Relaxed structures: In3GaAs2Sb2

One point defect at a time was put into In3GaAs2Sb2: Ga vacancy; In vacancy (next to 3 As and 1 Sb); As-on-In antisite (next to 3 As and 1 Sb). The perfect cell has 32 atoms. Its lattice was held, and the atoms relaxed.

In3GaAs2Sb2 (R3m), relaxed in PBE (VASP):
{"group": "R3m", "cell": {"a": 4.461, "c": 43.74}, "sites": [["As", "3a", 0, 0, 0.0616], ["As", "3a", 0, 0, 0.8092], ["Ga", "3a", 0, 0, 0.0045], ["In", "3a", 0, 0, 0.2526], ["In", "3a", 0, 0, 0.4954], ["In", "3a", 0, 0, 0.7478], ["Sb", "3a", 0, 0, 0.318], ["Sb", "3a", 0, 0, 0.5609]]}

A neutral Ga vacancy in In3GaAs2Sb2 (R3m), 32-atom cell, relaxed in PBE (VASP):
{"group": "R3m", "cell": {"a": 8.921, "c": 43.74}, "sites": [["As", "3a", 0, 0, 0.1912], ["As", "3a", 0, 0, 0.9477], ["As", "9b", 0.1677, 0.3353, 0.5251], ["As", "9b", 0.1678, 0.3355, 0.2717], ["Ga", "9b", 0.0064, 0.5032, 0.9955], ["In", "3a", 0, 0, 0.2532], ["In", "3a", 0, 0, 0.5059], ["In", "3a", 0, 0, 0.746], ["In", "9b", 0.1667, 0.3334, 0.8383], ["In", "9b", 0.1671, 0.3341, 0.0777], ["In", "9b", 0.1738, 0.3476, 0.5874], ["Sb", "3a", 0, 0, 0.439], ["Sb", "3a", 0, 0, 0.6807], ["Sb", "9b", 0.0226, 0.5113, 0.6791], ["Sb", "9b", 0.1677, 0.3354, 0.7721]]}

A neutral In vacancy (next to 3 As and 1 Sb) in In3GaAs2Sb2 (R3m), 32-atom cell, relaxed in PBE (VASP):
{"group": "R3m", "cell": {"a": 8.921, "c": 43.74}, "sites": [["As", "3a", 0, 0, 0.4377], ["As", "3a", 0, 0, 0.689], ["As", "9b", 0.0267, 0.5133, 0.6877], ["As", "9b", 0.1671, 0.3341, 0.7706], ["Ga", "3a", 0, 0, 0.4952], ["Ga", "9b", 0.1669, 0.3339, 0.8276], ["In", "3a", 0, 0, 0.2479], ["In", "3a", 0, 0, 0.7504], ["In", "9b", 0.0144, 0.5072, 0.0075], ["In", "9b", 0.1667, 0.3334, 0.0822], ["In", "9b", 0.1776, 0.3553, 0.5819], ["Sb", "3a", 0, 0, 0.1821], ["Sb", "3a", 0, 0, 0.9521], ["Sb", "9b", 0.1681, 0.3362, 0.5158], ["Sb", "9b", 0.169, 0.338, 0.2737]]}

A neutral As-on-In antisite (next to 3 As and 1 Sb) in In3GaAs2Sb2 (R3m), 32-atom cell, spin-polarized, relaxed in PBE (VASP):
{"group": "R3m", "cell": {"a": 8.921, "c": 43.74}, "sites": [["As", "3a", 0, 0, 0.0058], ["As", "3a", 0, 0, 0.4383], ["As", "3a", 0, 0, 0.6907], ["As", "9b", 0.0002, 0.5001, 0.4382], ["As", "9b", 0.0014, 0.5007, 0.6902], ["Ga", "3a", 0, 0, 0.4957], ["Ga", "9b", 0.0003, 0.5002, 0.4953], ["In", "3a", 0, 0, 0.2469], ["In", "3a", 0, 0, 0.7521], ["In", "9b", 0.0007, 0.5003, 0.752], ["In", "9b", 0.1671, 0.3342, 0.3376], ["In", "9b", 0.1672, 0.3344, 0.5812], ["Sb", "3a", 0, 0, 0.1816], ["Sb", "3a", 0, 0, 0.9416], ["Sb", "9b", 0.0011, 0.5006, 0.9389], ["Sb", "9b", 0.1674, 0.3348, 0.5156]]}
